Computed properties of Co3In (Fm-3m)

This crystal was derived from Co3Ga (Fm-3m) by replacing Ga by In.

Method
Structure relaxed by r2SCAN in our DFT code. Relaxed separately: the hybrid HSE06 (our DFT code), PBEsol (our DFT code) and the machine-learned potential PET-OMat-S.

Computing times, on virtual CPUs of a shared Intel Xeon server
Method | k-points | One run
r2SCAN (our DFT code) | 12×12×12 | 1.9 min on 1 CPU
r2SCAN (VASP) | 12×12×12 | not given
PBEsol (our DFT code) | 12×12×12 | 76 s on 1 CPU
r2SCAN (our DFT code, second run) | 12×12×12 | 71 s on 1 CPU
HSEsol (our DFT code) | 10×10×10 | 61 s on 12 CPUs
HSE06 (our DFT code) | 10×10×10 | 67 s on 12 CPUs
RPA@PBEsol (VASP) | n/a | not given
PET-OMat-S | n/a | 1.3 s on 1 CPU
PBEsol+DMFT (w2dynamics) | 18×18×18 | not given
One run is the wall time to compute the 4-atom cell from scratch, at fixed geometry with those k-points, plus any analysis of its bands, orbitals and charges, which differs between methods. The RPA's time for a cell covers about twenty starts of its program, on the primitive cell and several k-meshes, which count as one run. DMFT's k-points and times are for primitive cells, which can have fewer atoms, and one run covers its bands and all the iterations of its loop.

r2SCAN tends to overstate a metal's moments. HSE06 tends to make a metal's bands too wide and its moments too large, so a GGA is often nearer to measurement. The density of states is a broadened average over interpolated bands, and can be 20% or more from the value at the Fermi level itself. Bulk Co3In was computed with parallel spins. At its relaxed geometry under PBEsol, one antiparallel start ends about 95 meV per magnetic atom higher, and no other order was tried. That test may not hold for r2SCAN, which finds much larger moments.

Structure
Cubic, Fm-3m (No. 225), with a = 5.960 Å
Co 4a (0, 0, 0), 8c (1/4, 1/4, 1/4)
In 4b (0, 0, 1/2)

Stability
At 0 K, r2SCAN finds no imaginary vibration at the zone centre. In r2SCAN it is unstable against its elements. The RPA's numerical error is about 5 meV per atom in a crystal with a clear gap and 15 in one without (40 in a magnetic metal), or at times three times that, so it doesn't resolve smaller differences. Its formation energies count from magnetic elements whose own energies can be 0.1 to 0.2 eV per atom off. In RPA@PBEsol (VASP), at the r2SCAN geometry and so with some strain energy, this crystal's formation energy from the elements is 0.116 eV/atom.

Properties
Formation energy (eV/atom): r2SCAN gives 0.180, HSE06 gives −0.085, PBEsol gives 0.215, PET-OMat-S gives 0.207
Spin moment per atom (μB): r2SCAN gives 1.30, HSE06 gives 1.44, PBEsol gives 1.04
Volume per atom (Å³): r2SCAN gives 13.23, HSE06 gives 14.71, PBEsol gives 12.60, PET-OMat-S gives 13.19
Bulk modulus (GPa): HSE06 gives 92, PBEsol gives 179, PET-OMat-S gives 157
Density of states at E_F (states/eV per atom): r2SCAN gives 1.04, HSE06 gives 0.39, PBEsol gives 1.36
Shear modulus (GPa): HSE06 gives 55, PBEsol gives 42, PET-OMat-S gives 28
Debye temperature from elasticity (K): HSE06 gives 350, PBEsol gives 303, PET-OMat-S gives 250

It has no band gap in r2SCAN, and the states at the Fermi level are mainly Co d. It has none in HSEsol or HSE06 either. Dynamical mean-field theory (PBEsol+DMFT in w2dynamics; U = 7.3 eV and J = 0.88 eV on Co d) describes the paramagnet at 600 K. Such results depend on U and J. The paramagnet is a metal whose quasiparticles are damped, so its mass enhancement is rough. It has a mass enhancement of 2.7 and unscreened d moments of up to 1.8 μB.